Computed properties of VCr2Pd (Ama2)

VCr2Pd was built from Nb3Pd (Pm-3n) by replacing Nb by Cr, then replacing 33.3% of the Cr by V in an ordered pattern.

How was it computed?
PBEsol: plane-wave DFT (our DFT code), gave the structure
SevenNet-l3i5: machine-learned potential, relaxed for itself

Computing times, on virtual CPUs of a shared AMD EPYC server
Method | k-points | One run
PBEsol (our DFT code) | 9×9×9 | 2.2 min on 2 CPUs
r2SCAN (our DFT code) | 9×9×9 | 2.3 min on 2 CPUs
SevenNet-l3i5 | n/a | under 1 s on 1 CPU
PBEsol+DMFT (w2dynamics) | 8×8×8 | not given
One run is the wall time to compute the 8-atom cell from scratch, at fixed geometry with those k-points, plus any analysis of its bands, orbitals and charges, which differs between methods. DMFT's k-points and times are for primitive cells, which can have fewer atoms, and one run covers its bands and all the iterations of its loop.

The density of states is a broadened average over interpolated bands, and can be 20% or more from the value at the Fermi level itself. The spins were started parallel, and another order may lie lower.

Where are the atoms?
The crystal is orthorhombic (Ama2). Its primitive cell in extended XYZ format, in Å:
8
Lattice="4.6558 0 -0.0058 0 4.6453 0 -0.0058 0 4.6558" pbc="T T T"
V 1.161 0 2.284
V 4.609 2.323 3.486
Cr 3.495 0 2.278
Cr 2.371 3.484 0.04
Cr 2.371 1.161 0.04
Cr 4.609 2.323 1.164
Pd 0.027 0 4.62
Pd 2.289 2.323 2.358

What is known of its stability?
At 0 K, SevenNet-l3i5 finds no imaginary vibration in a supercell of 64 atoms. In PBEsol it is unstable against its elements.

What does the calculation predict?
Property | PBEsol | SevenNet-l3i5
Formation energy (eV/atom) | 0.074 | −0.029
Spin moment per atom (μB) | 0.07 | n/a
Volume per atom (Å³) | 12.59 | 13.11
Bulk modulus (GPa) | n/a | 227
Density of states within 0.4 eV of E_F (states/eV per atom) | 1.34 | n/a

It has no band gap in PBEsol, and the states at the Fermi level are mainly Cr d and V d. In Quantum ESPRESSO, PBEsol gives a spin moment per atom of 0.00 μB. Dynamical mean-field theory (PBEsol+DMFT in w2dynamics; U = 4.5 eV and J = 0.7 eV on Cr d; U = 5.1 eV and J = 0.7 eV on Pd d; U = 4.9 eV and J = 0.64 eV on V d) describes the paramagnet at 600 K. Such results depend on U and J. The paramagnet is a Fermi liquid. It has a mass enhancement of 1.7 and unscreened d moments of up to 0.8 μB.